TaRuN2 (P-6)

The starting structure is that of TaN (P-62m), with half of the Ta replaced by Ru in one ordered arrangement.

GPAW relaxed the cell in PBE, with GPAW's PBE PAW data sets, plane waves to 850 eV, Gaussian smearing of 0.1 eV. A copy was also relaxed with the machine-learned potential MACE-MPA-0.

Computing times, on virtual CPUs of a shared server
Method | k-points | One run
PBE (GPAW) | 8×8×6 | 3.1 min on 8 CPUs
MACE-MPA-0 | n/a | under 1 s on 1 CPU
One run is the wall time to compute the 12-atom cell from scratch, at fixed geometry with those k-points, plus any analysis of its bands, orbitals and charges, which differs between methods.

A machine-learned potential finds that this structure, once disturbed, distorts and gains at least 70 meV per atom. The density of states is a broadened average over interpolated bands, and can be 20% or more from the value at the Fermi level itself. The k-mesh alone can make changes of about 3% in the density of states, so its trend here is hardly resolved.

The crystal is hexagonal (P-6). Its primitive cell in POSCAR format:
TaRuN2
1.0
5.1687 0 0
-2.5844 4.4763 0
0 0 5.7697
N Ru Ta
6 3 3
Direct
0.3821 0.9978 0.7515
0.6157 0.6179 0.7515
0.0022 0.3843 0.7515
0.3821 0.9978 0.2485
0.6157 0.6179 0.2485
0.0022 0.3843 0.2485
0 0 0.7411
0.6667 0.3333 0
0 0 0.2589
0.3333 0.6667 0
0.3333 0.6667 0.5
0.6667 0.3333 0.5

Property | PBE | MACE-MPA-0
Formation energy (eV/atom) | −0.293 | −0.416
Volume per atom (Å³) | 11.12 | 10.84
Density of states within 0.4 eV of E_F (states/eV per atom) | 0.66 | n/a

It has no band gap in PBE.

At 0 K, MACE-MPA-0 finds a vibration that is very soft or unstable.